Relaxed structures: K3Au3Sb2

One point defect at a time was put into K3Au3Sb2: K vacancy (14-fold site); Sb vacancy. The perfect cell has 32 atoms. Its lattice was held, and the atoms relaxed.

K3Au3Sb2 (R-3m), relaxed in PBEsol (VASP):
{"group": "R-3m", "cell": {"a": 6.139, "c": 21.574}, "sites": [["Au", "9e", 0, 0.5, 0], ["K", "3b", 0, 0, 0.5], ["K", "6c", 0, 0, 0.0806], ["Sb", "6c", 0, 0, 0.241]]}

A neutral K vacancy (14-fold site) in K3Au3Sb2 (R-3m), 32-atom cell, relaxed in PBEsol (VASP):
{"group": "R3m", "cell": {"a": 12.278, "c": 21.574}, "sites": [["Au", "9b", 0.0836, 0.1671, 0.6682], ["Au", "9b", 0.1661, 0.083, 0.3302], ["Au", "18c", 0.0002, 0.2606, 0.9998], ["K", "3a", 0, 0, 0.0569], ["K", "3a", 0, 0, 0.5008], ["K", "9b", 0.0204, 0.5102, 0.5119], ["K", "9b", 0.1668, 0.3336, 0.251], ["K", "9b", 0.1669, 0.3338, 0.4147], ["Sb", "3a", 0, 0, 0.2372], ["Sb", "3a", 0, 0, 0.7604], ["Sb", "9b", 0.1671, 0.3343, 0.5751], ["Sb", "9b", 0.1679, 0.3358, 0.0912]]}

A neutral Sb vacancy in K3Au3Sb2 (R-3m), 32-atom cell, spin-polarized, relaxed in PBEsol (VASP):
{"group": "R3m", "cell": {"a": 12.278, "c": 21.574}, "sites": [["Au", "9b", 0.083, 0.1661, 0.1653], ["Au", "9b", 0.1465, 0.0733, 0.8494], ["Au", "18c", 0.0039, 0.2524, 0.4967], ["K", "3a", 0, 0, 0.0075], ["K", "3a", 0, 0, 0.4185], ["K", "3a", 0, 0, 0.5784], ["K", "9b", 0.0143, 0.5072, 0.989], ["K", "9b", 0.0225, 0.5113, 0.4211], ["K", "9b", 0.167, 0.334, 0.9142], ["Sb", "3a", 0, 0, 0.2582], ["Sb", "9b", 0.0018, 0.5009, 0.7402], ["Sb", "9b", 0.0096, 0.5048, 0.2594]]}
